Relaxed structures: Cd2Hg2STe3

The amount of As in Cd2Hg2STe3 was varied, by putting it in place of one Te atom (site 1 of 3) in cells of 32 and 16 atoms. In each cell the atoms and the lattice relaxed.

Cd2Hg2STe3 (Cm), relaxed in PBEsol (our DFT code):
{"group": "Cm", "cell": {"a": 14.847, "b": 4.489, "c": 7.764, "beta": 100.31}, "sites": [["Cd", "2a", 0.2437, 0.5, 0.2491], ["Cd", "2a", 0.268, 0, 0.7518], ["Hg", "2a", 0.493, 0.5, 0.9814], ["Hg", "2a", 0.4958, 0, 0.5202], ["S", "2a", 0.4401, 0, 0.8156], ["Te", "2a", 0.1849, 0, 0.0494], ["Te", "2a", 0.1892, 0.5, 0.5714], ["Te", "2a", 0.4355, 0.5, 0.3111]]}

Cd2Hg2STe3 (Cm), relaxed in optPBE-vdW (VASP):
{"group": "Cm", "cell": {"a": 15.213, "b": 4.61, "c": 7.967, "beta": 100.36}, "sites": [["Cd", "2a", 0.2428, 0.5, 0.2487], ["Cd", "2a", 0.268, 0, 0.7504], ["Hg", "2a", 0.4938, 0.5, 0.9836], ["Hg", "2a", 0.4957, 0, 0.52], ["S", "2a", 0.4395, 0, 0.8158], ["Te", "2a", 0.1856, 0, 0.0491], ["Te", "2a", 0.1897, 0.5, 0.5712], ["Te", "2a", 0.4348, 0.5, 0.3113]]}

Cd2Hg2STe3 (Cm), relaxed in r2SCAN+D4 (our DFT code):
{"group": "Cm", "cell": {"a": 14.929, "b": 4.518, "c": 7.808, "beta": 100.36}, "sites": [["Cd", "2a", 0.2433, 0.5, 0.2486], ["Cd", "2a", 0.2681, 0, 0.7515], ["Hg", "2a", 0.493, 0.5, 0.9821], ["Hg", "2a", 0.4959, 0, 0.5204], ["S", "2a", 0.44, 0, 0.8158], ["Te", "2a", 0.1847, 0, 0.0491], ["Te", "2a", 0.1894, 0.5, 0.5712], ["Te", "2a", 0.4355, 0.5, 0.3113]]}

Cd2Hg2STe3 (Cm), relaxed in HSE06 (our DFT code):
{"group": "Cm", "cell": {"a": 14.991, "b": 4.548, "c": 7.809, "beta": 100.39}, "sites": [["Cd", "2a", 0.2324, 0.5, 0.2507], ["Cd", "2a", 0.2571, 0, 0.7526], ["Hg", "2a", 0.0037, 0.5, 0.4804], ["Hg", "2a", 0.0055, 0, 0.0149], ["S", "2a", 0.0602, 0.5, 0.1841], ["Te", "2a", 0.0649, 0, 0.6873], ["Te", "2a", 0.3109, 0, 0.4291], ["Te", "2a", 0.3154, 0.5, 0.9509]]}

As substituting for Te (site 1 of 3) in Cd2Hg2STe3 (Cm), 8.33% As, relaxed in r2SCAN (our DFT code):
32
Lattice="-6.0981 -2.261 -7.6499 -7.4902 6.7706 0.033 1.3559 8.9832 -7.6328" pbc="T T T"
Cd -8.928 11.226 -13.35
Te -6.138 6.859 -12.856
Hg -5.558 4.547 -11.379
Hg -5.07 9.035 -11.109
Te -10.194 6.734 -10.92
As -2.548 8.992 -10.895
Te -10.221 11.268 -10.879
Cd -1.789 6.844 -9.647
Cd -9.248 4.479 -9.522
Cd -9.252 8.993 -9.537
S -6.766 4.505 -9.052
S -6.768 9 -9.072
S -6.799 13.486 -9.043
Hg -6.198 6.778 -7.76
Hg -6.228 11.224 -7.754
Hg -6.224 2.272 -7.74
Hg 1.237 8.909 -7.728
Te -3.431 2.21 -7.267
Te -3.419 6.754 -7.294
Te -3.447 11.259 -7.278
Te -10.914 4.511 -7.233
Cd -2.825 4.484 -5.758
Cd -2.811 9.006 -5.746
Cd -10.396 6.738 -5.603
Te -7.555 6.765 -5.251
Te -7.505 2.174 -5.205
Te -7.533 11.255 -5.221
Hg -6.894 4.488 -3.7
Hg -6.934 8.985 -3.587
Te -4.075 4.477 -3.269
Cd -3.148 2.121 -1.97
S -0.674 2.248 -1.372

As substituting for Te (site 1 of 3) in Cd2Hg2STe3 (Cm), 8.33% As, relaxed in PBEsol (our DFT code):
32
Lattice="-6.0501 -2.2313 -7.6215 -7.42 6.6824 0.0236 1.3249 8.8564 -7.5857" pbc="T T T"
Cd -8.861 11.074 -13.271
Te -6.098 6.741 -12.808
Hg -5.511 4.467 -11.302
Hg -5.109 8.888 -11.131
Te -10.116 6.645 -10.865
As -2.592 8.862 -10.839
Te -10.14 11.123 -10.818
Cd -1.786 6.759 -9.564
Cd -9.178 4.41 -9.471
Cd -9.174 8.871 -9.471
S -6.713 4.439 -9.012
S -6.708 8.878 -9.039
S -6.746 13.313 -8.996
Hg -6.181 2.224 -7.737
Hg -6.171 6.684 -7.747
Hg 1.211 8.819 -7.711
Hg -6.193 11.075 -7.745
Te -3.408 6.664 -7.25
Te -3.411 2.171 -7.223
Te -10.819 4.456 -7.203
Te -3.433 11.111 -7.229
Cd -2.796 4.42 -5.724
Cd -2.797 8.885 -5.7
Cd -10.286 6.644 -5.563
Te -7.433 2.157 -5.202
Te -7.483 6.67 -5.238
Te -7.462 11.111 -5.212
Hg -6.83 4.434 -3.673
Hg -6.868 8.873 -3.597
Te -4.04 4.406 -3.254
Cd -3.133 2.077 -1.939
S -0.671 2.216 -1.384

As substituting for Te (site 1 of 3) in Cd2Hg2STe3 (Cm), 8.33% As, relaxed in optPBE-vdW (VASP):
32
Lattice="-6.202 -2.2888 -7.8239 -7.6051 6.8553 0.0231 1.362 9.0913 -7.7923" pbc="T T T"
Cd -9.09 11.37 -13.638
Te -6.263 6.948 -13.147
Hg -5.665 4.603 -11.635
Hg -5.159 9.134 -11.381
Te -10.363 6.819 -11.164
As -2.588 9.096 -11.131
Te -10.396 11.414 -11.126
Cd -1.824 6.917 -9.822
Cd -9.404 4.532 -9.735
Cd -9.41 9.108 -9.747
S -6.889 4.562 -9.261
S -6.891 9.11 -9.29
S -6.917 13.649 -9.247
Hg -6.339 2.303 -7.918
Hg -6.318 6.866 -7.942
Hg 1.237 9.02 -7.891
Hg -6.346 11.353 -7.938
Te -3.49 2.238 -7.428
Te -11.085 4.568 -7.407
Te -3.482 6.838 -7.445
Te -3.513 11.402 -7.429
Cd -2.871 4.535 -5.878
Cd -2.876 9.12 -5.864
Cd -10.556 6.82 -5.742
Te -7.679 6.852 -5.379
Te -7.633 2.191 -5.334
Te -7.656 11.391 -5.348
Hg -7.004 4.541 -3.799
Hg -7.045 9.098 -3.668
Te -4.138 4.526 -3.346
Cd -3.202 2.149 -1.99
S -0.693 2.273 -1.401

As substituting for Te (site 1 of 3) in Cd2Hg2STe3 (Cm), 8.33% As, relaxed in r2SCAN+D4 (our DFT code):
32
Lattice="-6.0709 -2.2538 -7.6066 -7.462 6.7475 0.0373 1.3517 8.9485 -7.5893" pbc="T T T"
Cd -8.889 11.18 -13.273
Te -6.11 6.847 -12.775
Hg -5.538 4.534 -11.318
Hg -5.045 9.007 -11.019
Te -10.149 6.705 -10.861
As -2.529 8.958 -10.833
Te -10.183 11.223 -10.814
Cd -1.776 6.812 -9.602
Cd -9.206 4.46 -9.468
Cd -9.212 8.956 -9.487
S -6.733 4.488 -8.995
S -6.74 8.965 -9.01
S -6.77 13.435 -8.984
Hg -6.203 2.267 -7.691
Hg -6.173 6.749 -7.705
Hg 1.226 8.873 -7.68
Hg -6.206 11.186 -7.701
Te -3.401 6.728 -7.259
Te -3.417 2.2 -7.233
Te -10.872 4.491 -7.194
Te -3.433 11.217 -7.242
Cd -2.814 4.466 -5.731
Cd -2.796 8.972 -5.72
Cd -10.362 6.711 -5.577
Te -7.474 2.161 -5.166
Te -7.532 6.743 -5.216
Te -7.506 11.214 -5.182
Hg -6.867 4.473 -3.678
Hg -6.904 8.952 -3.556
Te -4.059 4.462 -3.25
Cd -3.128 2.116 -1.963
S -0.666 2.241 -1.354

As substituting for Te (site 1 of 3) in Cd2Hg2STe3 (Cm), 8.33% As, relaxed in HSE06 (our DFT code):
32
Lattice="-6.153 -2.2485 -7.6769 -7.527 6.7291 0.0098 1.344 8.9337 -7.6406" pbc="T T T"
Cd -9.004 11.157 -13.386
Te -6.211 6.784 -12.909
Hg -5.599 4.503 -11.385
Hg -5.168 8.955 -11.23
Te -10.286 6.698 -10.952
As -2.649 8.943 -10.915
Te -10.306 11.209 -10.916
Cd -1.811 6.815 -9.641
Cd -9.312 8.942 -9.556
Cd -9.315 4.451 -9.549
S -6.826 4.478 -9.082
S -6.823 8.95 -9.115
S -6.851 13.417 -9.078
Hg -6.267 2.251 -7.773
Hg -6.253 6.757 -7.79
Hg 1.246 8.891 -7.753
Hg -6.274 11.157 -7.796
Te -3.479 2.196 -7.279
Te -10.997 4.486 -7.269
Te -3.473 6.718 -7.311
Te -3.498 11.191 -7.296
Cd -2.84 4.46 -5.766
Cd -2.837 8.955 -5.747
Cd -10.442 6.696 -5.616
Te -7.601 6.718 -5.282
Te -7.582 11.194 -5.261
Te -7.565 2.172 -5.249
Hg -6.928 4.461 -3.715
Hg -6.962 8.938 -3.638
Te -4.114 4.448 -3.283
Cd -3.166 2.104 -1.965
S -0.68 2.235 -1.4

As substituting for Te (site 1 of 3) in Cd2Hg2STe3 (Cm), 16.7% As, relaxed in r2SCAN (our DFT code):
16
Lattice="-7.5086 2.2429 -0.004 1.3414 4.4198 -7.5801 1.3638 -4.4765 -7.6092" pbc="T T T"
Te 1.288 0.071 -12.78
Hg -5.147 4.47 -11.04
Te -2.795 -0.039 -10.862
Cd -1.814 2.287 -9.59
S 0.675 -2.253 -9.025
S 0.664 2.183 -9.029
Hg 1.235 -0.02 -7.707
Hg 1.184 4.378 -7.692
Te -3.498 -2.22 -7.276
Te -3.468 2.194 -7.251
Cd -2.847 4.443 -5.709
Cd -2.895 -0.033 -5.618
Te -0.08 -0.11 -5.201
Hg 0.523 2.21 -3.729
As -3.97 0.009 -3.255
Cd -3.16 2.121 -1.954

As substituting for Te (site 1 of 3) in Cd2Hg2STe3 (Cm), 16.7% As, relaxed in PBEsol (our DFT code):
16
Lattice="-7.4266 2.2097 -0.008 1.332 4.3857 -7.5207 1.3419 -4.42 -7.539" pbc="T T T"
Te 1.274 0.068 -12.682
Hg 1.881 -2.23 -11.217
Hg -5.141 4.41 -11.012
Te -2.758 -0.025 -10.755
Cd -1.789 2.283 -9.494
S 0.669 2.175 -8.958
S 0.667 -2.218 -8.942
Hg 1.222 0 -7.659
Hg 1.191 4.352 -7.65
Te -3.455 -2.185 -7.202
Te -3.428 2.168 -7.184
Cd -2.817 4.4 -5.661
Cd -2.858 -0.024 -5.547
Te -0.073 -0.093 -5.165
As -3.959 0.004 -3.219
Cd -3.126 2.091 -1.936

As substituting for Te (site 1 of 3) in Cd2Hg2STe3 (Cm), 16.7% As, relaxed in optPBE-vdW (VASP):
16
Lattice="-7.6281 2.2713 -0.011 1.3629 4.4999 -7.7051 1.3762 -4.5406 -7.7265" pbc="T T T"
Te 1.288 0.114 -12.974
Hg -5.203 4.548 -11.182
Te -2.865 -0.038 -11.044
Cd -1.844 2.309 -9.761
S 0.68 -2.278 -9.172
S 0.662 2.221 -9.168
Hg 1.254 -0.016 -7.814
Hg 1.184 4.462 -7.808
Te -3.569 -2.26 -7.402
Te -3.514 2.239 -7.377
Cd -2.897 4.522 -5.803
Cd -2.943 -0.032 -5.738
Te -0.094 -0.136 -5.279
Hg 0.502 2.251 -3.83
As -3.995 0.012 -3.31
Cd -3.196 2.176 -1.984

As substituting for Te (site 1 of 3) in Cd2Hg2STe3 (Cm), 16.7% As, relaxed in r2SCAN+D4 (our DFT code):
16
Lattice="-7.4815 2.2333 -0.0038 1.3355 4.3971 -7.5428 1.3592 -4.4568 -7.5735" pbc="T T T"
Te 1.282 0.08 -12.713
Hg -5.125 4.451 -10.967
Te -2.791 -0.043 -10.811
Cd -1.805 2.271 -9.551
S 0.678 -2.242 -8.982
S 0.66 2.167 -8.978
Hg 1.233 -0.026 -7.663
Hg 1.17 4.359 -7.652
Te -3.491 -2.212 -7.251
Te -3.452 2.184 -7.222
Cd -2.836 4.423 -5.681
Cd -2.886 -0.036 -5.599
Te -0.084 -0.12 -5.172
Hg 0.516 2.199 -3.721
As -3.949 0.011 -3.243
Cd -3.142 2.114 -1.944

As substituting for Te (site 1 of 3) in Cd2Hg2STe3 (Cm), 16.7% As, relaxed in HSE06 (our DFT code):
16
Lattice="-7.5139 2.2097 -0.0314 1.3339 4.4188 -7.6351 1.3345 -4.4185 -7.6352" pbc="T T T"
Te 1.258 0.075 -12.871
Hg 1.881 -2.217 -11.358
Hg -5.222 4.44 -11.225
Te -2.818 -0.004 -10.926
Cd -1.829 2.318 -9.62
S 0.647 -2.21 -9.067
S 0.659 2.207 -9.099
Hg 1.219 0.032 -7.758
Hg 1.21 4.384 -7.759
Te -3.517 -2.186 -7.304
Te -3.497 2.186 -7.302
Cd -2.857 4.424 -5.759
Cd -2.912 -0.005 -5.628
Te -0.09 -0.075 -5.246
As -4.035 0.003 -3.285
Cd -3.167 2.099 -1.964
